Relaxed structures: LiTaO3

In LiTaO3, one Ta atom in 8 was replaced by Ti or Zr. All runs used one cell of 40 atoms, in which the atoms and the lattice relaxed.

Zr substituting for Ta in LiTaO3 (R3c), 1 in 8, spin-polarized, relaxed in PBEsol (VASP):
{"group": "R3", "cell": {"a": 10.317, "c": 13.869}, "sites": [["Li", "3a", 0, 0, 0.2837], ["Li", "3a", 0, 0, 0.7837], ["Li", "9b", 0.1663, 0.3334, 0.6153], ["Li", "9b", 0.167, 0.832, 0.115], ["O", "9b", 0.0027, 0.8145, 0.7368], ["O", "9b", 0.0045, 0.6902, 0.2384], ["O", "9b", 0.0054, 0.1905, 0.2363], ["O", "9b", 0.0066, 0.3159, 0.7345], ["O", "9b", 0.0152, 0.1637, 0.8975], ["O", "9b", 0.0211, 0.8593, 0.4033], ["O", "9b", 0.1722, 0.0256, 0.5691], ["O", "9b", 0.1758, 0.6898, 0.7372], ["Ta", "3a", 0, 0, 0.4989], ["Ta", "9b", 0.1667, 0.334, 0.3326], ["Ta", "9b", 0.1668, 0.8302, 0.8316], ["Zr", "3a", 0, 0, 0.9968]]}
